Relaxed structures: Sn3Ge4

In Sn3Ge4, a fraction x of the Sn atoms was replaced by Si. Every composition used one cell of 14 atoms with 6 of these sites, and the atoms and the lattice relaxed.

Sn3Ge4 (C2/m), relaxed in PBEsol (GPAW):
{"group": "C2/m", "cell": {"a": 14.174, "b": 4.279, "c": 12.847, "beta": 95.87}, "sites": [["Ge", "4i", 0.0251, 0, 0.7027], ["Ge", "4i", 0.0863, 0.5, 0.9901], ["Ge", "4i", 0.19, 0.5, 0.157], ["Ge", "4i", 0.2372, 0.5, 0.549], ["Sn", "4i", 0.06, 0.5, 0.594], ["Sn", "4i", 0.1302, 0, 0.8843], ["Sn", "4i", 0.1565, 0, 0.2682]]}

Sn5SiGe8 (Cm), relaxed in PBEsol (GPAW):
{"group": "Cm", "cell": {"a": 13.988, "b": 4.217, "c": 12.686, "beta": 95.76}, "sites": [["Ge", "2a", 0.0248, 0, 0.6938], ["Ge", "2a", 0.0843, 0.5, 0.988], ["Ge", "2a", 0.1864, 0.5, 0.1576], ["Ge", "2a", 0.2402, 0.5, 0.5446], ["Ge", "2a", 0.2754, 0, 0.4477], ["Ge", "2a", 0.3107, 0, 0.8455], ["Ge", "2a", 0.4126, 0, 0.0154], ["Ge", "2a", 0.472, 0.5, 0.3132], ["Si", "2a", 0.4404, 0, 0.4063], ["Sn", "2a", 0.0569, 0.5, 0.5797], ["Sn", "2a", 0.128, 0, 0.8792], ["Sn", "2a", 0.1547, 0, 0.2724], ["Sn", "2a", 0.3435, 0.5, 0.7312], ["Sn", "2a", 0.3702, 0.5, 0.1253]]}

Sn3Si3Ge8 (Cm), relaxed in r2SCAN (VASP):
{"group": "Cm", "cell": {"a": 13.636, "b": 4.102, "c": 12.313, "beta": 95.64}, "sites": [["Ge", "2a", 0.0096, 0, 0.6938], ["Ge", "2a", 0.0859, 0.5, 0.9924], ["Ge", "2a", 0.2013, 0.5, 0.157], ["Ge", "2a", 0.2449, 0.5, 0.5627], ["Ge", "2a", 0.2768, 0, 0.4577], ["Ge", "2a", 0.3139, 0, 0.8384], ["Ge", "2a", 0.4094, 0, 0.0217], ["Ge", "2a", 0.4671, 0.5, 0.2956], ["Si", "2a", 0.343, 0.5, 0.737], ["Si", "2a", 0.3713, 0.5, 0.1193], ["Si", "2a", 0.4388, 0, 0.3967], ["Sn", "2a", 0.0528, 0.5, 0.5782], ["Sn", "2a", 0.1261, 0, 0.8756], ["Sn", "2a", 0.1591, 0, 0.2739]]}

Sn3Si3Ge8 (Cm), relaxed in PBEsol (GPAW):
{"group": "Cm", "cell": {"a": 13.632, "b": 4.101, "c": 12.307, "beta": 95.65}, "sites": [["Ge", "2a", 0.0097, 0, 0.6935], ["Ge", "2a", 0.086, 0.5, 0.9923], ["Ge", "2a", 0.2013, 0.5, 0.1576], ["Ge", "2a", 0.2445, 0.5, 0.5627], ["Ge", "2a", 0.2768, 0, 0.4578], ["Ge", "2a", 0.3136, 0, 0.8386], ["Ge", "2a", 0.4093, 0, 0.0217], ["Ge", "2a", 0.4675, 0.5, 0.2955], ["Si", "2a", 0.3427, 0.5, 0.7373], ["Si", "2a", 0.3714, 0.5, 0.1191], ["Si", "2a", 0.4391, 0, 0.3966], ["Sn", "2a", 0.0528, 0.5, 0.5778], ["Sn", "2a", 0.1261, 0, 0.8752], ["Sn", "2a", 0.1592, 0, 0.2744]]}

SnSi5Ge8 (Cm), relaxed in PBEsol (GPAW):
{"group": "Cm", "cell": {"a": 13.248, "b": 3.993, "c": 11.995, "beta": 95.72}, "sites": [["Ge", "2a", 0.0131, 0, 0.7123], ["Ge", "2a", 0.0896, 0.5, 0.9856], ["Ge", "2a", 0.1992, 0.5, 0.1647], ["Ge", "2a", 0.244, 0.5, 0.553], ["Ge", "2a", 0.2719, 0, 0.4405], ["Ge", "2a", 0.2976, 0, 0.8381], ["Ge", "2a", 0.4076, 0, 0.0177], ["Ge", "2a", 0.4834, 0.5, 0.2955], ["Si", "2a", 0.1239, 0, 0.8821], ["Si", "2a", 0.1618, 0, 0.2675], ["Si", "2a", 0.3364, 0.5, 0.7362], ["Si", "2a", 0.3741, 0.5, 0.1221], ["Si", "2a", 0.4448, 0, 0.3971], ["Sn", "2a", 0.0525, 0.5, 0.5877]]}

Si3Ge4 (C2/m), relaxed in r2SCAN (VASP):
{"group": "C2/m", "cell": {"a": 13.045, "b": 3.934, "c": 11.793, "beta": 95.78}, "sites": [["Ge", "4i", 0.0158, 0, 0.6947], ["Ge", "4i", 0.0902, 0.5, 0.9792], ["Ge", "4i", 0.1984, 0.5, 0.1623], ["Ge", "4i", 0.2305, 0.5, 0.5553], ["Si", "4i", 0.0515, 0.5, 0.5877], ["Si", "4i", 0.1237, 0, 0.8724], ["Si", "4i", 0.1619, 0, 0.2678]]}

Si3Ge4 (C2/m), relaxed in PBEsol (GPAW):
{"group": "C2/m", "cell": {"a": 13.074, "b": 3.944, "c": 11.817, "beta": 95.78}, "sites": [["Ge", "4i", 0.0157, 0, 0.6944], ["Ge", "4i", 0.0901, 0.5, 0.9792], ["Ge", "4i", 0.1984, 0.5, 0.1621], ["Ge", "4i", 0.2304, 0.5, 0.5552], ["Si", "4i", 0.0514, 0.5, 0.5875], ["Si", "4i", 0.1235, 0, 0.8722], ["Si", "4i", 0.1619, 0, 0.2677]]}
